Computed properties of LaCaAuAg (F-43m)

This crystal was built from SrCaAuAg (F-43m) by replacing Sr by La.

How was it computed?
The geometry is from r2SCAN (our DFT code, 500 eV cutoff) under symmetry constraints. Values from the hybrid HSE06 (our DFT code) follow a separate relaxation.

Computing times, on virtual CPUs of a shared AMD EPYC server
Method | k-points | One run
r2SCAN (our DFT code) | 8×8×8 | 26 s on 1 CPU
r2SCAN+SOC (our DFT code) | 8×8×8 | 55 s on 1 CPU
MS0 (VASP) | 8×8×8 | not given
HISS (our DFT code) | 7×7×7 | 72 s on 4 CPUs
HSE06 (our DFT code) | 7×7×7 | 54 s on 4 CPUs
One run is the wall time to compute the 4-atom cell from scratch, at fixed geometry with those k-points, plus any analysis of its bands, orbitals and charges, which differs between methods.

The plasma energy is the unscreened one, from the bands' slopes on the Fermi surface, which was sampled on a fine grid of its own, and not on the k-mesh. It is not the plasmon's energy, which is shifted by transitions between bands. Among metals that have been measured, Drude fits to optical data mostly come within 10% of such values for simple and noble metals. They are up to about 40% lower for transition metals and their compounds, and lower still for strongly correlated ones. Spin-orbit coupling can matter with Au: in tests on metals with 5d elements, it lowered the plasma energy by 5% typically and 17% at most. The resistivity is only the part that phonons cause in a perfect, ordered crystal, by the Boltzmann equation with harmonic phonons and no thermal expansion. In tests, half of 74 compounds measured 1.1 to 2 times r2SCAN's value, or 1.2 to 2.1 times PBEsol's, in part from their defects. A quarter measured more, carbides often several times as much, and a few about a third less than was computed. Spin-orbit coupling is left out, and can matter with Au: in tests with Ta, W, Re, Ir and Pt, leaving it out put the resistivity 4 to 36% low. HSE06 tends to make a metal's bands too wide and its moments too large, so a GGA is often nearer to measurement.

What does the calculation predict?
Formation energy (eV/atom): r2SCAN gives −0.591, HSE06 gives −0.554
Volume per atom (Å³): r2SCAN gives 25.61, HSE06 gives 26.24
Resistivity from phonons at 300 K (mean over directions), in μΩ cm: r2SCAN gives 26.2
Drude plasma energy (mean over directions), in eV: r2SCAN gives 4.59

It has no band gap in r2SCAN. It has none in HISS or HSE06 either.

What is known of its stability?
At 0 K, r2SCAN finds no imaginary vibration in a supercell of 32 atoms.

Where are the atoms?
The crystal is cubic (F-43m). Its primitive cell in extended XYZ format, in Å:
4
Lattice="0 3.7138 3.7138 3.7138 0 3.7138 3.7138 3.7138 0" pbc="T T T"
Ca 3.714 3.714 3.714
La 0 0 0
Ag 5.571 5.571 5.571
Au 1.857 1.857 1.857